Relaxed structures: Gd6TeO12

In Gd6TeO12, a fraction x of the Gd atoms was replaced by Sc. Every composition used one cell of 19 atoms with 6 of these sites, and the atoms and the lattice relaxed.

Gd6TeO12 (R-3), spin-polarized, relaxed in SOGGA11 (VASP):
{"group": "R-3", "cell": {"a": 9.941, "c": 9.739}, "sites": [["Gd", "18f", 0.0443, 0.7849, 0.638], ["O", "18f", 0.0326, 0.8057, 0.4044], ["O", "18f", 0.0404, 0.859, 0.8912], ["Te", "3a", 0, 0, 0]]}

Gd6TeO12 (R-3), spin-polarized, relaxed in HISS (our DFT code):
{"group": "R-3", "cell": {"a": 9.9, "c": 9.451}, "sites": [["Gd", "18f", 0.0432, 0.7895, 0.6455], ["O", "18f", 0.0337, 0.8085, 0.4024], ["O", "18f", 0.0401, 0.8596, 0.8909], ["Te", "3a", 0, 0, 0]]}

Gd5ScTeO12 (P1), spin-polarized, relaxed in r2SCAN (our DFT code):
19
Lattice="4.9579 2.8102 3.1673 -4.9633 2.8753 3.1169 0.0537 -5.6119 3.0756" pbc="T T T"
Te -0.002 0.005 0.022
Gd -0.813 -2.136 3.322
Gd 2.339 0.384 3.287
Sc -1.284 1.78 3.413
O -1.984 -0.13 3.718
O 0.721 1.851 3.731
O 1.305 -1.604 3.759
O -3.318 3.178 4.116
O -1.026 -4.409 4.203
O 4.472 1.229 4.186
O 3.359 -3.096 5.241
O -4.435 -1.15 5.18
O 0.989 4.481 5.17
O -1.241 1.706 5.522
O -0.812 -1.962 5.636
O 2.088 0.349 5.612
Gd 1.481 -1.737 6.032
Gd -2.275 -0.324 6.025
Gd 0.871 2.245 6.063

Gd5ScTeO12 (P1), spin-polarized, relaxed in HSE06 (our DFT code):
19
Lattice="4.9685 2.8045 3.1704 -4.9732 2.8749 3.114 0.0588 -5.6015 3.0717" pbc="T T T"
Te -0.006 0.006 0.021
Gd -0.812 -2.129 3.319
Gd 2.348 0.382 3.284
Sc -1.262 1.772 3.417
O -1.986 -0.125 3.719
O 0.732 1.85 3.736
O 1.31 -1.603 3.757
O -3.341 3.174 4.109
O -1.008 -4.399 4.196
O 4.477 1.235 4.184
O 3.373 -3.079 5.248
O -4.437 -1.151 5.175
O 0.965 4.476 5.167
O -1.237 1.709 5.517
O -0.812 -1.962 5.635
O 2.103 0.351 5.608
Gd 1.479 -1.728 6.026
Gd -2.278 -0.322 6.023
Gd 0.878 2.244 6.064

Gd5ScTeO12 (P1), spin-polarized, relaxed in HISS (our DFT code):
19
Lattice="4.9568 2.7979 3.157 -4.9619 2.8676 3.102 0.058 -5.5905 3.0618" pbc="T T T"
Te -0.006 0.007 0.022
Gd -0.808 -2.125 3.301
Gd 2.342 0.382 3.267
Sc -1.261 1.761 3.389
O 1.309 -1.601 3.744
O -1.983 -0.129 3.703
O 0.731 1.847 3.72
O -3.347 3.169 4.091
O -1.001 -4.4 4.182
O 4.471 1.242 4.164
O 3.376 -3.072 5.234
O -4.436 -1.159 5.163
O 0.959 4.476 5.153
O -1.237 1.702 5.492
O -0.811 -1.963 5.614
O 2.098 0.349 5.587
Gd 1.478 -1.725 6.011
Gd -2.272 -0.324 6.005
Gd 0.872 2.236 6.044

Gd3Sc3TeO12 (R3), spin-polarized, relaxed in SOGGA11 (VASP) (doubtful: it relaxed to a cell whose proportions differ from the given one's by over 8%):
{"group": "R3", "cell": {"a": 9.538, "c": 9.994}, "sites": [["Gd", "9b", 0.0458, 0.7783, 0.6435], ["O", "9b", 0.0188, 0.8149, 0.4094], ["O", "9b", 0.0289, 0.848, 0.8715], ["O", "9b", 0.1208, 0.4189, 0.267], ["O", "9b", 0.1825, 0.0317, 0.086], ["Sc", "9b", 0.113, 0.4128, 0.0623], ["Te", "3a", 0, 0, 0.9808]]}

Gd3Sc3TeO12 (R3), spin-polarized, relaxed in r2SCAN (our DFT code):
{"group": "R3", "cell": {"a": 9.601, "c": 9.109}, "sites": [["Gd", "9b", 0.0429, 0.7866, 0.6448], ["O", "9b", 0.027, 0.8215, 0.3938], ["O", "9b", 0.0401, 0.8555, 0.8902], ["O", "9b", 0.127, 0.4275, 0.2603], ["O", "9b", 0.1838, 0.4783, 0.7842], ["Sc", "9b", 0.1236, 0.4226, 0.0237], ["Te", "3a", 0, 0, 0.0091]]}

Gd3Sc3TeO12 (R3), spin-polarized, relaxed in HSE06 (our DFT code):
{"group": "R3", "cell": {"a": 9.603, "c": 9.097}, "sites": [["Gd", "9b", 0.0434, 0.7868, 0.6451], ["O", "9b", 0.0265, 0.821, 0.3941], ["O", "9b", 0.0379, 0.8551, 0.8901], ["O", "9b", 0.1267, 0.427, 0.2602], ["O", "9b", 0.1845, 0.4797, 0.784], ["Sc", "9b", 0.1241, 0.4246, 0.0235], ["Te", "3a", 0, 0, 0.0088]]}

Gd3Sc3TeO12 (R3), spin-polarized, relaxed in HISS (our DFT code):
{"group": "R3", "cell": {"a": 9.581, "c": 9.062}, "sites": [["Gd", "9b", 0.0435, 0.787, 0.6456], ["O", "9b", 0.0265, 0.8208, 0.3941], ["O", "9b", 0.0384, 0.8564, 0.891], ["O", "9b", 0.1265, 0.4267, 0.26], ["O", "9b", 0.1859, 0.0387, 0.1173], ["Sc", "9b", 0.1245, 0.4245, 0.0224], ["Te", "3a", 0, 0, 0.0089]]}

GdSc5TeO12 (P1), spin-polarized, relaxed in r2SCAN (our DFT code):
19
Lattice="4.7407 2.7133 2.9944 -4.6597 2.673 2.9038 0.0057 -5.4107 2.9712" pbc="T T T"
Gd -0.817 -2.112 3.143
Sc 2.176 0.275 3.191
Sc -1.268 1.725 3.219
O -1.993 -0.156 3.545
O 0.843 1.791 3.499
O 1.272 -1.552 3.56
O 4.142 1.104 3.883
O -3.05 2.822 3.979
O -0.978 -4.251 4.092
O 1.105 4.13 4.81
O 3.14 -2.855 4.901
O -4.03 -1.198 4.894
O 1.854 0.227 5.336
O -1.064 1.559 5.326
O -0.738 -1.781 5.431
Sc 1.355 -1.741 5.694
Sc -2.068 -0.252 5.665
Sc 0.885 2.067 5.679
Te 0.098 5.364 5.876

GdSc5TeO12 (P1), spin-polarized, relaxed in HSE06 (our DFT code):
19
Lattice="4.7434 2.7149 2.9922 -4.652 2.6638 2.895 0.0016 -5.4086 2.9707" pbc="T T T"
Gd -0.816 -2.117 3.135
Sc 2.172 0.268 3.19
Sc -1.257 1.719 3.213
O -1.991 -0.158 3.54
O 0.852 1.791 3.495
O 1.272 -1.555 3.558
O 4.134 1.115 3.874
O -3.049 2.792 3.968
O -0.962 -4.249 4.095
O 1.095 4.123 4.799
O 3.147 -2.829 4.901
O -4.02 -1.213 4.895
O 1.857 0.223 5.328
O -1.055 1.557 5.316
O -0.741 -1.787 5.422
Sc 1.345 -1.74 5.687
Sc -2.055 -0.249 5.654
Sc 0.894 2.062 5.671
Te 0.108 5.357 5.867

GdSc5TeO12 (P1), spin-polarized, relaxed in HISS (our DFT code):
19
Lattice="4.7311 2.7076 2.9808 -4.6414 2.6579 2.8852 0.0018 -5.3942 2.959" pbc="T T T"
Gd -0.813 -2.109 3.119
Sc 2.167 0.27 3.171
Sc -1.256 1.714 3.195
O 1.27 -1.553 3.546
O -1.989 -0.158 3.528
O 0.85 1.788 3.481
O 4.129 1.121 3.855
O -3.052 2.788 3.949
O -0.956 -4.246 4.073
O 1.088 4.123 4.785
O 3.149 -2.825 4.886
O -4.017 -1.217 4.879
O 1.853 0.223 5.308
O -1.055 1.557 5.297
O -0.741 -1.784 5.403
Sc -2.051 -0.25 5.641
Sc 1.345 -1.734 5.671
Sc 0.888 2.056 5.659
Te 0.107 5.343 5.845

Sc6TeO12 (R-3), relaxed in PBEsol (our DFT code):
{"group": "R-3", "cell": {"a": 9.219, "c": 8.707}, "sites": [["O", "18f", 0.0257, 0.8074, 0.396], ["O", "18f", 0.0297, 0.8394, 0.8816], ["Sc", "18f", 0.0342, 0.7848, 0.6392], ["Te", "3a", 0, 0, 0]]}

Sc6TeO12 (R-3), relaxed in SOGGA11 (VASP):
{"group": "R-3", "cell": {"a": 9.333, "c": 8.864}, "sites": [["O", "18f", 0.0241, 0.8053, 0.3971], ["O", "18f", 0.0249, 0.8408, 0.8815], ["Sc", "18f", 0.0335, 0.7826, 0.6369], ["Te", "3a", 0, 0, 0]]}

Sc6TeO12 (R-3), relaxed in HISS (our DFT code):
{"group": "R-3", "cell": {"a": 9.221, "c": 8.689}, "sites": [["O", "18f", 0.0248, 0.8062, 0.396], ["O", "18f", 0.0267, 0.8411, 0.8826], ["Sc", "18f", 0.0337, 0.7853, 0.6407], ["Te", "3a", 0, 0, 0]]}
